Relaxed structures: RhTe6I3

In RhTe6I3, one Rh atom in 4 was replaced by Ni, Ru or Ir. All runs used one cell of 40 atoms, in which the atoms and the lattice relaxed.

RhTe6I3 (R-3c), relaxed in r2SCAN+rVV10 (VASP):
{"group": "R-3c", "cell": {"a": 15.481, "c": 9.999}, "sites": [["I", "18e", 0, 0.2677, 0.75], ["Rh", "6a", 0, 0, 0.25], ["Te", "36f", 0.068, 0.1633, 0.0951]]}

RhTe6I3 (R-3c), relaxed in rev-vdW-DF2 (VASP):
{"group": "R-3c", "cell": {"a": 15.39, "c": 10.036}, "sites": [["I", "18e", 0, 0.2704, 0.75], ["Rh", "6a", 0, 0, 0.25], ["Te", "36f", 0.0681, 0.1647, 0.0961]]}

Ni substituting for Rh in RhTe6I3 (R-3c), 1 in 4, spin-polarized, relaxed in r2SCAN+rVV10 (VASP):
{"group": "R32", "cell": {"a": 15.468, "c": 19.968}, "sites": [["I", "9d", 0, 0.2678, 0], ["I", "9e", 0, 0.2656, 0.5], ["I", "18f", 0.0041, 0.7344, 0.2488], ["Ni", "3b", 0, 0, 0.5], ["Rh", "3a", 0, 0, 0], ["Rh", "6c", 0, 0, 0.2506], ["Te", "18f", 0.0663, 0.9014, 0.5778], ["Te", "18f", 0.0664, 0.1626, 0.3285], ["Te", "18f", 0.0683, 0.9049, 0.0775], ["Te", "18f", 0.0686, 0.1635, 0.8271]]}

Ni substituting for Rh in RhTe6I3 (R-3c), 1 in 4, spin-polarized, relaxed in rev-vdW-DF2 (VASP):
{"group": "R32", "cell": {"a": 15.373, "c": 20.024}, "sites": [["I", "9d", 0, 0.2706, 0], ["I", "9e", 0, 0.2687, 0.5], ["I", "18f", 0.0043, 0.7316, 0.2486], ["Ni", "3b", 0, 0, 0.5], ["Rh", "3a", 0, 0, 0], ["Rh", "6c", 0, 0, 0.2506], ["Te", "18f", 0.0659, 0.9006, 0.5766], ["Te", "18f", 0.0665, 0.1641, 0.328], ["Te", "18f", 0.0683, 0.9033, 0.077], ["Te", "18f", 0.0687, 0.165, 0.8266]]}

Ru substituting for Rh in RhTe6I3 (R-3c), 1 in 4, relaxed in r2SCAN+rVV10 (VASP):
{"group": "R32", "cell": {"a": 15.433, "c": 20.017}, "sites": [["I", "9d", 0, 0.2692, 0], ["I", "9e", 0, 0.2714, 0.5], ["I", "18f", 0.001, 0.7309, 0.249], ["Rh", "3a", 0, 0, 0], ["Rh", "6c", 0, 0, 0.2492], ["Ru", "3b", 0, 0, 0.5], ["Te", "18f", 0.0678, 0.1631, 0.3265], ["Te", "18f", 0.068, 0.906, 0.577], ["Te", "18f", 0.0687, 0.9049, 0.0772], ["Te", "18f", 0.0687, 0.1639, 0.8277]]}

Ru substituting for Rh in RhTe6I3 (R-3c), 1 in 4, relaxed in rev-vdW-DF2 (VASP):
{"group": "R32", "cell": {"a": 15.358, "c": 20.068}, "sites": [["I", "9d", 0, 0.2723, 0], ["I", "9e", 0, 0.2743, 0.5], ["I", "18f", 0.0006, 0.7277, 0.2494], ["Rh", "3a", 0, 0, 0], ["Rh", "6c", 0, 0, 0.2493], ["Ru", "3b", 0, 0, 0.5], ["Te", "18f", 0.0679, 0.1647, 0.326], ["Te", "18f", 0.0681, 0.9048, 0.5765], ["Te", "18f", 0.069, 0.9038, 0.0767], ["Te", "18f", 0.069, 0.1653, 0.827]]}

Ir substituting for Rh in RhTe6I3 (R-3c), 1 in 4, relaxed in r2SCAN+rVV10 (VASP):
{"group": "R32", "cell": {"a": 15.481, "c": 20.007}, "sites": [["I", "9d", 0, 0.2677, 0], ["I", "9e", 0, 0.2685, 0.5], ["I", "18f", 0.0018, 0.7332, 0.7495], ["Ir", "3b", 0, 0, 0.5], ["Rh", "3a", 0, 0, 0], ["Rh", "6c", 0, 0, 0.2497], ["Te", "18f", 0.0678, 0.1633, 0.8276], ["Te", "18f", 0.0679, 0.9045, 0.0774], ["Te", "18f", 0.0684, 0.1636, 0.327], ["Te", "18f", 0.0684, 0.9056, 0.5774]]}

Ir substituting for Rh in RhTe6I3 (R-3c), 1 in 4, relaxed in rev-vdW-DF2 (VASP):
{"group": "R32", "cell": {"a": 15.394, "c": 20.079}, "sites": [["I", "9d", 0, 0.2706, 0], ["I", "9e", 0, 0.2713, 0.5], ["I", "18f", 0.0019, 0.7305, 0.7493], ["Ir", "3b", 0, 0, 0.5], ["Rh", "3a", 0, 0, 0], ["Rh", "6c", 0, 0, 0.2497], ["Te", "18f", 0.068, 0.1647, 0.8271], ["Te", "18f", 0.0681, 0.9034, 0.0769], ["Te", "18f", 0.0685, 0.165, 0.3265], ["Te", "18f", 0.0687, 0.9042, 0.577]]}
